Relaxed structures: Na2UF6

In Na2UF6, one Na atom in 8 (site 1 of 3) was replaced by Sr or Pb. All runs used one cell of 36 atoms, in which the atoms and the lattice relaxed.

Sr substituting for Na (site 1 of 3) in Na2UF6 (P-3), 1 in 8, spin-polarized, relaxed in PBEsol:
{"group": "P-3", "cell": {"a": 6.135, "c": 14.418}, "sites": [["F", "6g", 0.0792, 0.6969, 0.1958], ["F", "6g", 0.0823, 0.6846, 0.6958], ["F", "6g", 0.0892, 0.6982, 0.9296], ["F", "6g", 0.0964, 0.7165, 0.425], ["Na", "1b", 0, 0, 0.5], ["Na", "2c", 0, 0, 0.2717], ["Na", "2d", "1/3", "2/3", 0.0665], ["Na", "2d", "1/3", "2/3", 0.5612], ["Sr", "1a", 0, 0, 0], ["U", "2d", "1/3", "2/3", 0.3197], ["U", "2d", "1/3", "2/3", 0.8161]]}

Sr substituting for Na (site 1 of 3) in Na2UF6 (P-3), 1 in 8, spin-polarized, relaxed in r2SCAN:
{"group": "P-3", "cell": {"a": 6.141, "c": 14.397}, "sites": [["F", "6g", 0.0808, 0.701, 0.1957], ["F", "6g", 0.0837, 0.6863, 0.6948], ["F", "6g", 0.0862, 0.6928, 0.9308], ["F", "6g", 0.0945, 0.7154, 0.4265], ["Na", "1b", 0, 0, 0.5], ["Na", "2c", 0, 0, 0.274], ["Na", "2d", "1/3", "2/3", 0.0656], ["Na", "2d", "1/3", "2/3", 0.5607], ["Sr", "1a", 0, 0, 0], ["U", "2d", "1/3", "2/3", 0.3204], ["U", "2d", "1/3", "2/3", 0.8164]]}

Pb substituting for Na (site 1 of 3) in Na2UF6 (P-3), 1 in 8, spin-polarized, relaxed in PBEsol:
{"group": "P-3", "cell": {"a": 6.146, "c": 14.458}, "sites": [["F", "6g", 0.0786, 0.6953, 0.1975], ["F", "6g", 0.082, 0.6856, 0.6948], ["F", "6g", 0.0875, 0.6928, 0.9281], ["F", "6g", 0.0966, 0.7151, 0.4257], ["Na", "1b", 0, 0, 0.5], ["Na", "2c", 0, 0, 0.2687], ["Na", "2d", "1/3", "2/3", 0.0671], ["Na", "2d", "1/3", "2/3", 0.5606], ["Pb", "1a", 0, 0, 0], ["U", "2d", "1/3", "2/3", 0.3207], ["U", "2d", "1/3", "2/3", 0.8138]]}
